Relaxed structures: Ir2AuZn3

Films of Ir2AuZn3 with (110) faces were cut to different thicknesses. Each has the bulk's composition, and bare surfaces. The in-plane lattice was held at the bulk's, and all atoms relaxed.

Ir2AuZn3 (P4/mmm), relaxed in r2SCAN:
{"group": "P4/mmm", "cell": {"a": 3.093, "c": 8.882}, "sites": [["Au", "1a", 0, 0, 0], ["Ir", "2g", 0, 0, 0.3355], ["Zn", "1d", 0.5, 0.5, 0.5], ["Zn", "2h", 0.5, 0.5, 0.1826]]}

The (110) surface of Ir2AuZn3 (P4/mmm), 4.4 Å film, relaxed in r2SCAN:
12
Lattice="8.8818 0 0 0 4.3739 0 0 0 15.1775" pbc="T T F"
Zn 4.441 0 6.184
Zn 1.572 0 6.287
Zn 7.31 0 6.287
Au 0 2.187 6.423
Ir 3.048 2.187 6.776
Ir 5.833 2.187 6.776
Ir 3.048 0 8.401
Ir 5.833 0 8.401
Au 0 0 8.755
Zn 1.572 2.187 8.89
Zn 7.31 2.187 8.89
Zn 4.441 2.187 8.993

The (110) surface of Ir2AuZn3 (P4/mmm), 4.4 Å film, relaxed in PBEsol:
12
Lattice="8.8322 0 0 0 4.3549 0 0 0 15.1775" pbc="T T F"
Zn 4.416 0 6.142
Zn 1.551 0 6.273
Zn 7.281 0 6.273
Au 0 2.177 6.491
Ir 3.039 2.177 6.809
Ir 5.793 2.177 6.809
Ir 3.039 0 8.368
Ir 5.793 0 8.368
Au 0 0 8.686
Zn 1.551 2.177 8.904
Zn 7.281 2.177 8.904
Zn 4.416 2.177 9.035

The (110) surface of Ir2AuZn3 (P4/mmm), 6.5 Å film, relaxed in r2SCAN:
18
Lattice="8.8818 0 0 0 4.3739 0 0 0 17.355" pbc="T T F"
Zn 1.645 0 6.356
Zn 7.236 0 6.356
Au 0 2.187 6.409
Zn 4.441 0 6.454
Ir 3.004 2.187 6.631
Ir 5.877 2.187 6.631
Au 0 0 8.677
Ir 2.93 0 8.677
Ir 5.952 0 8.677
Zn 1.525 2.187 8.677
Zn 4.441 2.187 8.677
Zn 7.357 2.187 8.677
Ir 3.004 2.187 10.724
Ir 5.877 2.187 10.724
Zn 4.441 0 10.901
Au 0 2.187 10.946
Zn 1.645 0 10.999
Zn 7.236 0 10.999

The (110) surface of Ir2AuZn3 (P4/mmm), 6.5 Å film, relaxed in PBEsol:
18
Lattice="8.8322 0 0 0 4.3549 0 0 0 17.355" pbc="T T F"
Zn 1.621 0 6.363
Zn 7.211 0 6.363
Au 0 2.177 6.435
Zn 4.416 0 6.452
Ir 2.987 2.177 6.642
Ir 5.845 2.177 6.642
Au 0 0 8.677
Ir 2.914 0 8.677
Ir 5.918 0 8.677
Zn 1.502 2.177 8.677
Zn 4.416 2.177 8.677
Zn 7.33 2.177 8.677
Ir 2.987 2.177 10.713
Ir 5.845 2.177 10.713
Zn 4.416 0 10.903
Au 0 2.177 10.92
Zn 1.621 0 10.992
Zn 7.211 0 10.992

The (110) surface of Ir2AuZn3 (P4/mmm), 8.7 Å film, relaxed in r2SCAN:
24
Lattice="8.8818 0 0 0 4.3739 0 0 0 19.5325" pbc="T T F"
Zn 1.667 0 6.316
Zn 7.214 0 6.316
Zn 4.441 0 6.432
Au 0 2.187 6.407
Ir 3.036 2.187 6.648
Ir 5.845 2.187 6.648
Au 0 0 8.606
Ir 2.931 0 8.665
Ir 5.951 0 8.665
Zn 1.555 2.187 8.69
Zn 7.326 2.187 8.69
Zn 4.441 2.187 8.784
Zn 4.441 0 10.748
Zn 1.555 0 10.843
Zn 7.326 0 10.843
Au 0 2.187 10.927
Ir 2.931 2.187 10.867
Ir 5.951 2.187 10.867
Ir 3.036 0 12.885
Ir 5.845 0 12.885
Au 0 0 13.125
Zn 4.441 2.187 13.101
Zn 1.667 2.187 13.217
Zn 7.214 2.187 13.217

The (110) surface of Ir2AuZn3 (P4/mmm), 8.7 Å film, relaxed in PBEsol:
24
Lattice="8.8322 0 0 0 4.3549 0 0 0 19.5325" pbc="T T F"
Zn 1.646 0 6.302
Zn 7.187 0 6.302
Zn 4.416 0 6.407
Au 0 2.177 6.452
Ir 3.02 2.177 6.685
Ir 5.812 2.177 6.685
Au 0 0 8.573
Ir 2.917 0 8.638
Ir 5.916 0 8.638
Zn 1.533 2.177 8.73
Zn 7.299 2.177 8.73
Zn 4.416 2.177 8.816
Zn 4.416 0 10.717
Zn 1.533 0 10.803
Zn 7.299 0 10.803
Ir 2.917 2.177 10.894
Ir 5.916 2.177 10.894
Au 0 2.177 10.96
Ir 3.02 0 12.848
Ir 5.812 0 12.848
Au 0 0 13.08
Zn 4.416 2.177 13.126
Zn 1.646 2.177 13.23
Zn 7.187 2.177 13.23
